Computed properties of FeMo2 (P-3m1)

This crystal was modelled from Mo (Im-3m) by replacing 33.3% of the Mo by Fe in an ordered pattern.

PBEsol: plane-wave DFT (VASP), gave the structure
PET-OMat-S: machine-learned potential, relaxed for itself
MS2: meta-GGA DFT (VASP), relaxed for itself

Computing times, on virtual CPUs of a shared server
Method | k-points | One run
PBEsol (VASP) | 10×10×7 | 3.9 min on 1 CPU
MS2 (VASP) | 10×10×7 | 3.1 min on 4 CPUs
PET-OMat-S | n/a | under 1 s on 1 CPU
One run is the wall time to compute the 6-atom cell from scratch, at fixed geometry with those k-points, plus any analysis of its bands, orbitals and charges, which differs between methods.

The density of states is a broadened average over interpolated bands, and can be 20% or more from the value at the Fermi level itself. Bulk FeMo2 was computed with parallel spins. At its relaxed geometry under PBEsol, the lower of two antiparallel starts ends within 15 meV per magnetic atom, so the true order is left open.

Trigonal, P-3m1 (No. 164), with a = 4.284 Å, c = 5.248 Å
Fe 2d (1/3, 2/3, 0.334)
Mo 2d (2/3, 1/3, 0.179), 1a (0, 0, 0), 1b (0, 0, 1/2)

Property | PBEsol | PET-OMat-S | MS2
Formation energy (eV/atom) | 0.144 | 0.156 | 0.112
Spin moment per atom (μB) | 0.65 | n/a | 0.64
Volume per atom (Å³) | 13.90 | 14.41 | 14.13
Bulk modulus (GPa) | n/a | 208 | n/a
Density of states within 0.4 eV of E_F (states/eV per atom) | 0.95 | n/a | 0.76

It has no band gap in PBEsol, and the states at the Fermi level are mainly Mo d and Fe d.

At 0 K, PBEsol finds no imaginary vibration at the zone centre. In PBEsol another ordering, of space group P-3m1, lies 19 meV/atom lower.